Monoclinic Zr2Ti2Si3GeTe4 from first principles

This crystal was built from ZrTiGe2Te2 (P4mm) by replacing 75% of the Ge by Si in an ordered pattern, then rearranging the Ti and Zr atoms into a pattern of space group Pm.

The geometry is from PBEsol (our DFT code, 420 eV cutoff) under symmetry constraints. Values from the machine-learned potential PET-MAD-S 1.6 follow a separate relaxation.

Computing times, on virtual CPUs of a shared AMD EPYC server
Method | k-points | One run
PBEsol (our DFT code) | 4×4×4 | 3.6 min on 2 CPUs
r2SCAN (GPAW) | 4×4×4 | not given
HSE06 (our DFT code) | 4×4×4 | 3 min on 12 CPUs
HSEsol (our DFT code) | 4×4×4 | 2.7 min on 12 CPUs
PET-MAD-S 1.6 | n/a | under 1 s on 1 CPU
One run is the wall time to compute the 24-atom cell from scratch, at fixed geometry with those k-points, plus any analysis of its bands, orbitals and charges, which differs between methods.

The density of states is a broadened average over interpolated bands, and can be 20% or more from the value at the Fermi level itself. The k-mesh alone can make changes of about 3% in the density of states, so its trend here is hardly resolved.

Monoclinic, Pm (No. 6), with a = 7.310 Å, b = 7.308 Å, c = 9.647 Å, β = 112.2°
Ti 2c (0.020, 0.253, 0.540), 1b (0.491, 1/2, 0.989), 1a (0.992, 0, 0.989)
Zr 2c (0.514, 0.248, 0.527), 1a (0.499, 0, 0.996), 1b (0.002, 1/2, 0.997)
Si 2c (0.884, 0.248, 0.763), 2c (0.378, 0.253, 0.763), 1b (0.134, 1/2, 0.763), 1a (0.635, 0, 0.764)
Ge 1b (0.630, 1/2, 0.764), 1a (0.129, 0, 0.763)
Te 1a (0.716, 0, 0.402), 1b (0.188, 1/2, 0.402), 1b (0.713, 1/2, 0.401), 1a (0.186, 0, 0.401), 2c (0.811, 0.251, 0.122), 2c (0.317, 0.249, 0.134)

At 0 K, PET-MAD-S 1.6 finds no imaginary vibration at the zone centre. In PBEsol another ordering, of space group C2, lies 7 meV/atom lower.

Property | Method and value
Formation energy (eV/atom) | PBEsol gives −0.768, PET-MAD-S 1.6 gives −0.780
Volume per atom (Å³) | PBEsol gives 19.88, PET-MAD-S 1.6 gives 22.05
Bulk modulus (GPa) | PET-MAD-S 1.6 gives 38
Density of states within 0.4 eV of E_F (states/eV per atom) | PBEsol gives 0.27

It has no band gap in PBEsol.